Relaxed structures: IrAgCu2Al4

One point defect at a time was put into IrAgCu2Al4: Ir-on-Al antisite (next to 6 Al, 4 Cu and 3 Ir); Ag vacancy; O interstitial. The perfect cell has 32 atoms. Its lattice was held, and the atoms relaxed.

A neutral Ir-on-Al antisite (next to 6 Al, 4 Cu and 3 Ir) in IrAgCu2Al4 (P3m1), 32-atom cell, relaxed in r2SCAN:
{"group": "P3m1", "cell": {"a": 8.394, "c": 7.844}, "sites": [["Ag", "1b", "1/3", "2/3", 0.224], ["Ag", "3d", 0.3489, 0.1745, 0.227], ["Al", "1b", "1/3", "2/3", 0.8884], ["Al", "1c", "2/3", "1/3", 0.0728], ["Al", "1c", "2/3", "1/3", 0.4331], ["Al", "3d", 0.0042, 0.5021, 0.7108], ["Al", "3d", 0.1545, 0.309, 0.4384], ["Al", "3d", 0.1671, 0.3341, 0.0818], ["Al", "3d", 0.3222, 0.1611, 0.89], ["Cu", "1a", 0, 0, 0.2684], ["Cu", "1b", "1/3", "2/3", 0.5595], ["Cu", "3d", 0.0084, 0.5042, 0.378], ["Cu", "3d", 0.3564, 0.1782, 0.5702], ["Ir", "1a", 0, 0, 0.599], ["Ir", "1c", "2/3", "1/3", 0.7672], ["Ir", "3d", 0.1641, 0.3282, 0.7663]]}

A neutral Ir-on-Al antisite (next to 6 Al, 4 Cu and 3 Ir) in IrAgCu2Al4 (P3m1), 32-atom cell, relaxed in PBEsol:
{"group": "P3m1", "cell": {"a": 8.372, "c": 7.83}, "sites": [["Ag", "1c", "2/3", "1/3", 0.2244], ["Ag", "3d", 0.1746, 0.3493, 0.228], ["Al", "1b", "1/3", "2/3", 0.0732], ["Al", "1b", "1/3", "2/3", 0.4331], ["Al", "1c", "2/3", "1/3", 0.8889], ["Al", "3d", 0.1608, 0.3217, 0.8912], ["Al", "3d", 0.3083, 0.1541, 0.4378], ["Al", "3d", 0.3347, 0.1674, 0.0826], ["Al", "3d", 0.5022, 0.0044, 0.7105], ["Cu", "1a", 0, 0, 0.2664], ["Cu", "1c", "2/3", "1/3", 0.5594], ["Cu", "3d", 0.1781, 0.3562, 0.5709], ["Cu", "3d", 0.5044, 0.0088, 0.3763], ["Ir", "1a", 0, 0, 0.5995], ["Ir", "1b", "1/3", "2/3", 0.7663], ["Ir", "3d", 0.3275, 0.1638, 0.7657]]}

A neutral Ag vacancy in IrAgCu2Al4 (P3m1), 32-atom cell, relaxed in r2SCAN:
{"group": "P3m1", "cell": {"a": 8.394, "c": 7.844}, "sites": [["Ag", "3d", 0.0189, 0.5094, 0.2427], ["Al", "1a", 0, 0, 0.9156], ["Al", "1b", "1/3", "2/3", 0.0789], ["Al", "1b", "1/3", "2/3", 0.4382], ["Al", "1c", "2/3", "1/3", 0.6984], ["Al", "3d", 0.0019, 0.501, 0.8983], ["Al", "3d", 0.1653, 0.3305, 0.7026], ["Al", "3d", 0.339, 0.1695, 0.447], ["Al", "3d", 0.3502, 0.1751, 0.0903], ["Cu", "1a", 0, 0, 0.5647], ["Cu", "1c", "2/3", "1/3", 0.331], ["Cu", "3d", 0.0984, 0.1968, 0.2641], ["Cu", "3d", 0.5015, 0.0031, 0.5785], ["Ir", "1b", "1/3", "2/3", 0.7609], ["Ir", "3d", 0.3317, 0.1658, 0.7723]]}

A neutral Ag vacancy in IrAgCu2Al4 (P3m1), 32-atom cell, relaxed in PBEsol:
{"group": "P3m1", "cell": {"a": 8.372, "c": 7.83}, "sites": [["Ag", "3d", 0.5101, 0.0202, 0.2445], ["Al", "1a", 0, 0, 0.9167], ["Al", "1b", "1/3", "2/3", 0.7015], ["Al", "1c", "2/3", "1/3", 0.0799], ["Al", "1c", "2/3", "1/3", 0.4382], ["Al", "3d", 0.1705, 0.341, 0.4465], ["Al", "3d", 0.1754, 0.3508, 0.0911], ["Al", "3d", 0.3304, 0.1652, 0.699], ["Al", "3d", 0.5016, 0.0031, 0.8999], ["Cu", "1a", 0, 0, 0.5643], ["Cu", "1b", "1/3", "2/3", 0.3177], ["Cu", "3d", 0.0031, 0.5015, 0.5799], ["Cu", "3d", 0.1986, 0.0993, 0.2658], ["Ir", "1c", "2/3", "1/3", 0.761], ["Ir", "3d", 0.1659, 0.3318, 0.7719]]}

A neutral O interstitial in IrAgCu2Al4 (P3m1), 32-atom cell, relaxed in r2SCAN:
33
Lattice="0 0 7.8445 8.3942 0 0 -4.1971 7.2696 0" pbc="T T T"
Al 6.412 1.132 0.505
Al 2.175 1.243 0.53
Al 4.015 5.464 0.546
O 2.618 6.652 0.465
Al -0.174 4.809 0.574
Ag 4.334 2.415 1.647
Ag -0.017 2.386 1.657
Ag -2.106 6.171 1.655
Ag 2.134 4.11 1.863
Cu 0.103 7.263 2.601
Cu -2.018 3.764 2.702
Cu 0.025 0.05 2.782
Al 2.164 1.375 3.314
Al 6.318 1.352 3.263
Al 4.246 4.894 3.338
Al 0.055 4.925 3.374
Cu 2.148 6.233 4.011
Cu -0.002 2.508 4.33
Cu 4.27 2.525 4.336
Cu -2.067 6.157 4.3
Cu 2.132 3.76 4.481
Al 4.195 0.073 5.224
Al 0.062 0.056 5.286
Al -2.063 3.783 5.283
Ir 6.319 1.326 5.762
Ir 2.128 1.391 5.897
Ir 4.171 4.875 5.943
Ir 0.09 4.898 5.968
Al 2.102 6.292 6.603
Al -0.113 2.399 6.847
Al -2.077 6.153 6.827
Al 4.402 2.406 6.871
Al 2.145 3.714 6.988

A neutral O interstitial in IrAgCu2Al4 (P3m1), 32-atom cell, relaxed in PBEsol:
33
Lattice="0 0 7.8301 8.3718 0 0 -4.1859 7.2502 0" pbc="T T T"
Al 6.382 1.133 0.519
Al 2.171 1.232 0.53
Al 4.02 5.439 0.55
O 2.606 6.626 0.476
Al -0.165 4.817 0.581
Ag -0.008 2.377 1.66
Ag 4.309 2.412 1.664
Ag -2.099 6.161 1.658
Ag 2.124 4.108 1.855
Cu 0.13 7.22 2.551
Cu -2.011 3.756 2.659
Cu 0.027 0.046 2.78
Al 2.167 1.383 3.299
Al 6.298 1.352 3.254
Al 4.229 4.867 3.325
Al 0.057 4.901 3.368
Cu 2.145 6.217 4.001
Cu -0.001 2.494 4.328
Cu 4.254 2.518 4.347
Cu -2.07 6.142 4.289
Cu 2.124 3.753 4.473
Al 4.179 0.072 5.209
Al 0.063 0.058 5.289
Al -2.059 3.773 5.259
Ir 6.298 1.323 5.748
Ir 2.124 1.398 5.88
Ir 0.087 4.879 5.948
Ir 4.157 4.86 5.924
Al 2.089 6.275 6.592
Al -0.121 2.395 6.848
Al -2.069 6.133 6.815
Al 4.399 2.414 6.881
Al 2.137 3.709 6.979
